Monoclinic YGaInN3 from first principles

YGaInN3 was derived from YGaAlN3 (Cc; itself made from YAl2N3 by substitution) by replacing Al by In.

PBE: plane-wave DFT (our DFT code), gave the structure
HSE06@PBE: hybrid DFT (GPAW), at the PBE geometry
PET-MAD-S 1.6+D3(BJ): machine-learned potential, relaxed for itself

Property | Method and value
Band gap (eV) | PBE gives 1.63, HSE06@PBE gives 2.62
Formation energy (eV/atom) | PBE gives −0.579, PET-MAD-S 1.6+D3(BJ) gives −0.872
Volume per atom (Å³) | PBE gives 15.06, PET-MAD-S 1.6+D3(BJ) gives 14.55
Mean static permittivity | PBE gives 13.3
Bulk modulus (GPa) | PBE gives 130, PET-MAD-S 1.6+D3(BJ) gives 144
Harmonic-mean electron mass (m_e) | PBE gives 0.334

In PBE the gap is indirect; the valence edge is mainly N p; the conduction edge is mainly N s and Y s.

At 0 K, PBE finds no imaginary vibration at the zone centre.

The crystal is monoclinic (Cc). Its primitive cell in POSCAR format:
YGaInN3
1.0
5.3588 -3.0766 0.0002
5.3588 3.0766 0.0002
0.0002 0 5.4819
N In Ga Y
6 2 2 2
Direct
0.6472 0.9855 0.1145
0.0408 0.3054 0.1521
0.3054 0.0408 0.6521
0.9855 0.6472 0.6145
0.3301 0.6919 0.0986
0.6919 0.3301 0.5986
0.6532 0.001 0.5146
0.001 0.6532 0.0146
0.0069 0.3313 0.5112
0.3313 0.0069 0.0112
0.3215 0.6854 0.5211
0.6854 0.3215 0.0211

Computing times, on virtual CPUs of a shared Intel Xeon (Granite Rapids) server
Method | k-points | One run
PBE (our DFT code) | 5×5×5 | 1.9 min on 1 CPU
HSE06@PBE (GPAW) | 3×3×3 | not given
PET-MAD-S 1.6+D3(BJ) | n/a | under 1 s on 1 CPU
One run is the wall time to compute the 12-atom cell from scratch, at fixed geometry with those k-points, plus any analysis of its bands, orbitals and charges, which differs between methods.